Relaxed structures: CdZn5Se3Te3

In CdZn5Se3Te3, every Zn atom was replaced by Hg or Pb. Each began in the structure of CdZn5Se3Te3, and the atoms and the lattice relaxed within its symmetry.

CdZn5Se3Te3 (P3m1), relaxed in SG4 (VASP):
{"group": "P3m1", "cell": {"a": 4.171, "c": 20.726}, "sites": [["Cd", "1a", 0, 0, 0.8362], ["Se", "1a", 0, 0, 0.6127], ["Se", "1c", "2/3", "1/3", 0.1341], ["Se", "1c", "2/3", "1/3", 0.4597], ["Te", "1a", 0, 0, 0.2955], ["Te", "1a", 0, 0, 0.9698], ["Te", "1c", "2/3", "1/3", 0.7736], ["Zn", "1a", 0, 0, 0.1687], ["Zn", "1a", 0, 0, 0.4944], ["Zn", "1c", "2/3", "1/3", 0.0163], ["Zn", "1c", "2/3", "1/3", 0.3419], ["Zn", "1c", "2/3", "1/3", 0.647]]}

CdZn5Se3Te3 (P3m1), relaxed in r2SCAN (our DFT code):
{"group": "P3m1", "cell": {"a": 4.202, "c": 20.885}, "sites": [["Cd", "1a", 0, 0, 0.8359], ["Se", "1a", 0, 0, 0.6126], ["Se", "1c", "2/3", "1/3", 0.1336], ["Se", "1c", "2/3", "1/3", 0.4595], ["Te", "1a", 0, 0, 0.2957], ["Te", "1a", 0, 0, 0.9698], ["Te", "1c", "2/3", "1/3", 0.7738], ["Zn", "1a", 0, 0, 0.1689], ["Zn", "1a", 0, 0, 0.4948], ["Zn", "1c", "2/3", "1/3", 0.0161], ["Zn", "1c", "2/3", "1/3", 0.3419], ["Zn", "1c", "2/3", "1/3", 0.6474]]}

CdHg5Se3Te3 (P3m1), relaxed in SG4 (VASP):
{"group": "P3m1", "cell": {"a": 4.473, "c": 21.967}, "sites": [["Cd", "1a", 0, 0, 0.8321], ["Hg", "1a", 0, 0, 0.1651], ["Hg", "1a", 0, 0, 0.4979], ["Hg", "1c", "2/3", "1/3", 0.0078], ["Hg", "1c", "2/3", "1/3", 0.3412], ["Hg", "1c", "2/3", "1/3", 0.6563], ["Se", "1a", 0, 0, 0.6198], ["Se", "1c", "2/3", "1/3", 0.1287], ["Se", "1c", "2/3", "1/3", 0.4622], ["Te", "1a", 0, 0, 0.2937], ["Te", "1a", 0, 0, 0.9601], ["Te", "1c", "2/3", "1/3", 0.7851]]}

CdHg5Se3Te3 (P3m1), relaxed in r2SCAN (our DFT code):
{"group": "P3m1", "cell": {"a": 4.507, "c": 22.158}, "sites": [["Cd", "1a", 0, 0, 0.8319], ["Hg", "1a", 0, 0, 0.1652], ["Hg", "1a", 0, 0, 0.4981], ["Hg", "1c", "2/3", "1/3", 0.0079], ["Hg", "1c", "2/3", "1/3", 0.3414], ["Hg", "1c", "2/3", "1/3", 0.6562], ["Se", "1a", 0, 0, 0.6196], ["Se", "1c", "2/3", "1/3", 0.1285], ["Se", "1c", "2/3", "1/3", 0.4622], ["Te", "1a", 0, 0, 0.2937], ["Te", "1a", 0, 0, 0.9601], ["Te", "1c", "2/3", "1/3", 0.785]]}

CdPb5Se3Te3 (P3m1), relaxed in r2SCAN (our DFT code):
{"group": "P3m1", "cell": {"a": 5.288, "c": 18.752}, "sites": [["Cd", "1a", 0, 0, 0.8035], ["Pb", "1a", 0, 0, 0.1434], ["Pb", "1a", 0, 0, 0.4867], ["Pb", "1c", "2/3", "1/3", 0.3137], ["Pb", "1c", "2/3", "1/3", 0.644], ["Pb", "1c", "2/3", "1/3", 0.983], ["Se", "1a", 0, 0, 0.6527], ["Se", "1c", "2/3", "1/3", 0.1475], ["Se", "1c", "2/3", "1/3", 0.4803], ["Te", "1a", 0, 0, 0.3154], ["Te", "1a", 0, 0, 0.9679], ["Te", "1c", "2/3", "1/3", 0.8119]]}
